Relaxed structures: GaAl3N4

Biaxial strain was applied to GaAl3N4 in the (0001) plane. Positive strain is tensile. The atoms and the rest of the lattice relaxed, so that the only stress is the imposed one.

GaAl3N4 (P3m1), -0.5% biaxial strain in the (0001) plane, relaxed in PBEsol (VASP):
{"group": "P3m1", "cell": {"a": 3.114, "c": 10.109}, "sites": [["Al", "1a", 0, 0, 0.2502], ["Al", "1c", "2/3", "1/3", 0.0032], ["Al", "1c", "2/3", "1/3", 0.4967], ["Ga", "1a", 0, 0, 0.7511], ["N", "1a", 0, 0, 0.438], ["N", "1a", 0, 0, 0.9451], ["N", "1c", "2/3", "1/3", 0.1911], ["N", "1c", "2/3", "1/3", 0.6846]]}

GaAl3N4 (P3m1), -1% biaxial strain in the (0001) plane, relaxed in PBEsol (VASP):
{"group": "P3m1", "cell": {"a": 3.098, "c": 10.136}, "sites": [["Al", "1a", 0, 0, 0.2505], ["Al", "1c", "2/3", "1/3", 0.0035], ["Al", "1c", "2/3", "1/3", 0.4971], ["Ga", "1a", 0, 0, 0.7515], ["N", "1a", 0, 0, 0.4377], ["N", "1a", 0, 0, 0.9448], ["N", "1c", "2/3", "1/3", 0.1908], ["N", "1c", "2/3", "1/3", 0.6842]]}

GaAl3N4 (P3m1), -1.5% biaxial strain in the (0001) plane, relaxed in PBEsol (VASP):
{"group": "P3m1", "cell": {"a": 3.083, "c": 10.163}, "sites": [["Al", "1a", 0, 0, 0.2508], ["Al", "1c", "2/3", "1/3", 0.0038], ["Al", "1c", "2/3", "1/3", 0.4975], ["Ga", "1a", 0, 0, 0.7519], ["N", "1a", 0, 0, 0.4373], ["N", "1a", 0, 0, 0.9444], ["N", "1c", "2/3", "1/3", 0.1904], ["N", "1c", "2/3", "1/3", 0.6839]]}

GaAl3N4 (P3m1), -1.5% biaxial strain in the (0001) plane, other dimensions held, relaxed in PBEsol (VASP):
{"group": "P3m1", "cell": {"a": 3.083, "c": 10.081}, "sites": [["Al", "1a", 0, 0, 0.2505], ["Al", "1c", "2/3", "1/3", 0.0035], ["Al", "1c", "2/3", "1/3", 0.497], ["Ga", "1a", 0, 0, 0.7515], ["N", "1a", 0, 0, 0.4376], ["N", "1a", 0, 0, 0.9448], ["N", "1c", "2/3", "1/3", 0.1908], ["N", "1c", "2/3", "1/3", 0.6842]]}
